Crystal record: V3Fe8CdO16 (Pmm2)

The starting structure is that of Co3ZnFe8O16 (P-4m2), with Co replaced by V, and Zn replaced by Cd.

Method
VASP relaxed the atoms and the lattice in PBE+U, with PBE PAW potentials (O, V_pv, Fe_pv, Cd), a 520 eV cutoff, Gaussian smearing of 0.05 eV, U = 3.25 eV on V d, U = 5.3 eV on Fe d and 4×4×3 k-points along the computed cell's own vectors. r2SCAN was run once at that geometry, with no U, from the same starting spins. The spins are collinear and spin–orbit coupling is left out, so no moment has an orbital part. An atom's moment is the part within a sphere round it, so the atoms' moments needn't add up to the cell's. In a test, such moments on V to Ni lay typically 0.2 to 0.4 μB from measured ordered moments. In a test, a search of spin orders like the one below ended with antiparallel spins for three in four known antiferromagnets, and with parallel ones for seven in eight ferromagnets.

Computing times, on virtual CPUs of a shared server
Method | k-points | Work | Runs | Total CPU time
PBE+U (VASP) | 4×4×3 | 1 cell of 28 atoms, relaxed | 11 | 15 h
r2SCAN (VASP) | 4×4×3 | 1 cell of 28 atoms, fixed geometry | 1 | 3.2 h
A total includes any relaxation, mostly from another method's geometry, and further runs for band edges, spin states, other properties or references, whose cells and meshes can differ.

The relaxed crystal lies within 0.1 Å of the higher symmetry P-4m2. In a test of crystals so near a higher symmetry, about one in twenty had stopped over 1 meV per atom short of its minimum. The PBE+U formation energy is against the pure elements, each relaxed by the same method but with no U on V or Fe. It includes the fitted corrections of Wang et al. (2021) that the Materials Project uses: −0.687 eV for each O, −1.700 eV for each V and −2.256 eV for each Fe. In a test on known compounds, such values lay typically 0.05 eV per atom from measured enthalpies, and over 0.18 in one case of ten. It doesn't show whether the crystal is stable against other compounds.

Structure
The crystal is orthorhombic (Pmm2). Its 28-atom cell in extended XYZ format, in Å:
28
Lattice="6.1663 0 0 0 6.161 0 0 0 8.599" pbc="T T T"
O 3.083 1.544 5.361
O 0 4.733 0.952
O 1.553 3.081 3.235
O 4.738 0 7.644
O 4.614 3.081 3.235
O 1.428 0 7.644
O 3.083 4.617 5.361
O 0 1.428 0.952
O 3.083 1.291 1.239
O 0 4.713 5.43
O 4.728 0 3.155
O 1.293 3.081 7.358
O 1.438 0 3.155
O 4.873 3.081 7.358
O 3.083 4.87 1.239
O 0 1.448 5.43
V 0 0 4.3
V 3.083 0 6.478
V 0 3.081 2.135
Fe 3.083 4.611 3.302
Fe 0 1.551 7.492
Fe 1.555 0 1.118
Fe 4.614 3.081 5.302
Fe 4.612 0 1.118
Fe 1.552 3.081 5.302
Fe 3.083 1.55 3.302
Fe 0 4.61 7.492
Cd 3.083 3.081 8.596

Spin moments in μB, in the same order of atoms:
PBE+U: 0.00 0.04 −0.02 −0.06 −0.02 −0.06 0.00 0.04 0.18 −0.03 0.05 −0.17 0.05 −0.17 0.18 −0.03 −0.96 1.87 1.88 −3.71 −4.28 4.30 3.72 4.30 3.72 −3.71 −4.28 0.00
r2SCAN: 0.01 0.04 −0.04 −0.08 −0.04 −0.08 0.01 0.04 0.13 0.03 0.04 −0.12 0.04 −0.12 0.13 0.03 −1.12 1.76 1.80 −3.74 −4.01 4.01 3.76 4.01 3.76 −3.74 −4.01 0.00

Results
Net spin moment of the 28-atom cell: PBE+U gives 3.00 μB, r2SCAN gives 2.69 μB
Formation energy: PBE+U gives −1.816 eV/atom
Volume: PBE+U gives 11.67 Å³ per atom

In PBE+U the state given has antiparallel spins that don't cancel, and a gap at the computed k-points. Its spins started with sizes of 3 μB on V and 5 μB on Fe. The crystal was first relaxed from a start with parallel spins, and two other patterns of signs were then tried at that geometry. The lower lay 29 meV per atom of Fe or V below the first state, so it was relaxed in its turn and is the one given. The first had parallel spins, with a net moment of 41.00 μB for this cell. An order that wasn't tried may lie lower. The relaxation kept the symmetry of the atoms and their starting spins. Any distortions of under 0.02 Å were then averaged out. The crystal started in the space group P-4m2 and ended in Pmm2. That change may belong to this one state at 0 K, and need not be seen in a sample.